Relaxed structures: MgV4S8

Films of MgV4S8 with (001) faces were cut to different thicknesses. Each has the bulk's composition, and bare surfaces. Indices refer to the conventional cell of the ordered crystal (F-43m). The in-plane lattice was held at the bulk's, and all atoms relaxed.

MgV4S8 (F-43m), spin-polarized, relaxed in PBEsol:
{"group": "F-43m", "cell": {"a": 9.711}, "sites": [["Mg", "4a", 0, 0, 0], ["S", "16e", 0.127, 0.127, 0.627], ["S", "16e", 0.1402, 0.1402, 0.1402], ["V", "16e", 0.11, 0.11, 0.39]]}

The (001) surface of MgV4S8 (F-43m), 4.9 Å film, spin-polarized, relaxed in PBEsol:
13
Lattice="6.8666 0 0 0 6.8666 0 0 0 15.7215" pbc="T T F"
S 3.433 1.506 6.36
S 3.433 5.361 6.36
S 0 1.574 6.523
S 0 5.293 6.523
V 1.76 0 6.986
V 5.106 0 6.986
Mg 3.433 3.433 7.861
V 0 1.76 8.735
V 0 5.106 8.735
S 1.574 0 9.199
S 5.293 0 9.199
S 1.506 3.433 9.362
S 5.361 3.433 9.362

The (001) surface of MgV4S8 (F-43m), 4.9 Å film, spin-polarized, relaxed in r2SCAN:
13
Lattice="6.9824 0 0 0 6.9824 0 0 0 15.7215" pbc="T T F"
S 3.491 1.534 6.394
S 3.491 5.448 6.394
S 0 1.596 6.529
S 0 5.387 6.529
V 1.795 0 6.968
V 5.188 0 6.968
Mg 3.491 3.491 7.861
V 0 1.795 8.753
V 0 5.188 8.753
S 1.596 0 9.193
S 5.387 0 9.193
S 1.534 3.491 9.327
S 5.448 3.491 9.327

The (001) surface of MgV4S8 (F-43m), 9.7 Å film, spin-polarized, relaxed in PBEsol:
26
Lattice="6.8666 0 0 0 6.8666 0 0 0 20.5747" pbc="T T F"
S 3.433 1.409 6.331
S 3.433 5.457 6.331
S 0 1.643 6.652
S 0 5.223 6.652
V 1.627 0 6.995
V 5.24 0 6.995
Mg 3.433 3.433 7.626
V 0 1.552 8.985
V 0 5.314 8.985
S 1.74 0 9.196
S 5.126 0 9.196
S 1.546 3.433 9.171
S 5.32 3.433 9.171
S 3.433 1.693 11.379
S 0 1.887 11.404
S 0 4.98 11.404
S 3.433 5.173 11.379
V 1.881 3.433 11.589
V 4.986 3.433 11.589
Mg 0 0 12.949
V 3.433 1.807 13.58
V 3.433 5.06 13.58
S 1.79 3.433 13.923
S 5.077 3.433 13.923
S 2.024 0 14.244
S 4.843 0 14.244

The (001) surface of MgV4S8 (F-43m), 9.7 Å film, spin-polarized, relaxed in r2SCAN:
26
Lattice="6.9824 0 0 0 6.9824 0 0 0 20.5747" pbc="T T F"
S 3.491 1.453 6.305
S 3.491 5.529 6.305
S 0 1.636 6.598
S 0 5.347 6.598
V 1.68 0 6.935
V 5.302 0 6.935
Mg 3.491 3.491 7.61
V 0 1.607 8.963
V 0 5.376 8.963
S 1.739 0 9.141
S 5.244 0 9.141
S 1.589 3.491 9.142
S 5.393 3.491 9.142
S 3.491 1.752 11.434
S 0 1.902 11.433
S 0 5.081 11.433
S 3.491 5.23 11.434
V 1.885 3.491 11.612
V 5.098 3.491 11.612
Mg 0 0 12.964
V 3.491 1.811 13.64
V 3.491 5.171 13.64
S 1.856 3.491 13.977
S 5.127 3.491 13.977
S 2.038 0 14.27
S 4.945 0 14.27

The (001) surface of MgV4S8 (F-43m), 14.6 Å film, spin-polarized, relaxed in PBEsol:
39
Lattice="6.8666 0 0 0 6.8666 0 0 0 25.4278" pbc="T T F"
S 3.433 1.407 6.33
S 3.433 5.46 6.33
S 0 1.644 6.649
S 0 5.223 6.649
V 1.626 0 6.998
V 5.241 0 6.998
Mg 3.433 3.433 7.624
V 0 1.566 8.986
V 0 5.3 8.986
S 1.74 0 9.198
S 5.126 0 9.198
S 1.566 3.433 9.187
S 5.301 3.433 9.187
S 0 1.943 11.372
S 0 4.924 11.372
S 3.433 1.688 11.486
S 3.433 5.179 11.486
V 1.936 3.433 11.642
V 4.931 3.433 11.642
Mg 0 0 12.714
V 3.433 1.936 13.786
V 3.433 4.931 13.786
S 1.688 3.433 13.941
S 5.179 3.433 13.941
S 1.943 0 14.056
S 4.924 0 14.056
S 3.433 1.566 16.241
S 0 1.74 16.229
S 0 5.126 16.229
S 3.433 5.301 16.241
V 1.566 0 16.442
V 5.3 0 16.442
Mg 3.433 3.433 17.804
V 0 1.626 18.43
V 0 5.241 18.43
S 1.644 0 18.779
S 5.223 0 18.779
S 1.407 3.433 19.098
S 5.46 3.433 19.098

The (001) surface of MgV4S8 (F-43m), 14.6 Å film, spin-polarized, relaxed in r2SCAN:
39
Lattice="6.9824 0 0 0 6.9824 0 0 0 25.4278" pbc="T T F"
S 3.491 1.452 6.267
S 3.491 5.531 6.267
S 0 1.637 6.555
S 0 5.345 6.555
V 1.679 0 6.898
V 5.304 0 6.898
Mg 3.491 3.491 7.57
V 0 1.616 8.918
V 0 5.366 8.918
S 1.74 0 9.103
S 5.243 0 9.103
S 1.602 3.491 9.115
S 5.38 3.491 9.115
S 0 1.951 11.358
S 0 5.031 11.358
S 3.491 1.753 11.489
S 3.491 5.229 11.489
V 1.945 3.491 11.61
V 5.037 3.491 11.61
Mg 0 0 12.714
V 3.491 1.945 13.817
V 3.491 5.037 13.817
S 1.753 3.491 13.939
S 5.229 3.491 13.939
S 1.951 0 14.07
S 5.031 0 14.07
S 3.491 1.602 16.313
S 0 1.74 16.324
S 0 5.243 16.324
S 3.491 5.38 16.313
V 1.616 0 16.51
V 5.366 0 16.51
Mg 3.491 3.491 17.858
V 0 1.679 18.529
V 0 5.304 18.529
S 1.637 0 18.873
S 5.345 0 18.873
S 1.452 3.491 19.161
S 5.531 3.491 19.161
